Relaxed structures: Sn3SiGe4

In Sn3SiGe4, every Sn atom was replaced by Ti or Ta. Each began in the structure of Sn3SiGe4, and the atoms and the lattice relaxed within its symmetry.

Ti3SiGe4 (P-43m), held on the lattice of Sn3SiGe4, relaxed in PBE:
{"group": "P-43m", "cell": {"a": 6.056}, "sites": [["Ge", "4e", 0.2428, 0.2428, 0.7572], ["Si", "1a", 0, 0, 0], ["Ti", "3c", 0, 0.5, 0.5]]}
